Ti2V6SiGe3 (C2)

This crystal was derived from HfTa3Si2 (Fmm2) by replacing 75% of the Si by Ge in an ordered pattern, then replacing Ta by V, then replacing Hf by Ti.

Structure relaxed by PBEsol in the program GPAW. Also run on that structure: r2SCAN (VASP). Relaxed separately: the machine-learned potential MACE-MPA-0.

Computing times, on virtual CPUs of a shared Intel Xeon server
Method | k-points | One run
PBEsol (GPAW) | 6×5×5 | 2 min on 8 CPUs
r2SCAN (VASP) | 6×5×5 | not given
MACE-MPA-0 | n/a | under 1 s on 1 CPU
One run is the wall time to compute the 12-atom cell from scratch, at fixed geometry with those k-points, plus any analysis of its bands, orbitals and charges, which differs between methods.

The density of states is a broadened average over interpolated bands, and can be 20% or more from the value at the Fermi level itself.

The crystal is monoclinic (C2). Its primitive cell in POSCAR format:
Ti2V6SiGe3
1.0
-5.0154 -0.0014 0
-0.0013 -4.1616 -4.0489
-0.0013 -4.1616 4.0489
Ge Si Ti V
3 1 2 6
Direct
0.75 0.3444 0.1556
0.25 0.8443 0.6557
0.25 0.3453 0.1547
0.75 0.8448 0.6552
0.998 0.9881 0.0088
0.502 0.4912 0.5119
0.5043 0.176 0.8188
0.9957 0.6812 0.324
0.5042 0.7023 0.0106
0.9972 0.1974 0.5157
0.5028 0.9843 0.3026
0.9958 0.4894 0.7977

Property | PBEsol | MACE-MPA-0 | r2SCAN
Formation energy (eV/atom) | −0.377 | −0.337 | n/a
Volume per atom (Å³) | 14.08 | 14.43 | n/a
Bulk modulus (GPa) | n/a | 150 | n/a
Density of states within 0.4 eV of E_F (states/eV per atom) | 0.92 | n/a | 0.82

It has no band gap in PBEsol, and the states at the Fermi level are mainly V d.

At 0 K, MACE-MPA-0 finds no imaginary vibration in a supercell of 24 atoms.